Monoclinic CoNi3Al4Si4 from first principles

CoNi3Al4Si4 was modelled from CoNi3Si8 (C2/m; itself made from NiSi2 by substitution) by making a 4 + 4 superlattice of Si and Al (100) planes ({111} on the underlying cubic axes).

VASP relaxed the cell in LDA, with PBE PAW potentials (Al, Si, Co, Ni), a 450 eV cutoff, Gaussian smearing of 0.1 eV. A copy was also relaxed with the machine-learned potential MACE-MPA-0.

Computing times, on virtual CPUs of a shared server
Method | k-points | One run
LDA (VASP) | 8×5×3 | 3.4 min on 8 CPUs
MACE-MPA-0 | n/a | under 1 s on 1 CPU
One run is the wall time to compute the 24-atom cell from scratch, at fixed geometry with those k-points, plus any analysis of its bands, orbitals and charges, which differs between methods.

The density of states is a broadened average over interpolated bands, and can be 20% or more from the value at the Fermi level itself. The properties listed below are for a state with no moment on Co or Ni.

Monoclinic, P21/m (No. 11), with a = 6.652 Å, b = 3.838 Å, c = 12.848 Å, β = 99.8°
Al 2e (0.184, 3/4, 0.3068), 2e (0.439, 1/4, 0.5685), 2e (0.689, 1/4, 0.3063), 2e (0.060, 1/4, 0.4301)
Si 2e (0.181, 1/4, 0.8122), 2e (0.435, 3/4, 0.0583), 2e (0.311, 1/4, 0.1878), 2e (0.936, 1/4, 0.0587)
Co 2e (0.996, 1/4, 0.2334)
Ni 2e (0.497, 3/4, 0.2352), 2e (0.750, 1/4, 0.4998), 2e (0.252, 1/4, 0.0001)

At 0 K, MACE-MPA-0 finds no imaginary vibration in a supercell of 48 atoms.

Formation energy (eV/atom): LDA gives −0.521, MACE-MPA-0 gives −0.455
Volume per atom (Å³): LDA gives 13.47, MACE-MPA-0 gives 14.10
Bulk modulus (GPa): MACE-MPA-0 gives 134
Density of states within 0.4 eV of E_F (states/eV per atom): LDA gives 0.35

It has no band gap in LDA.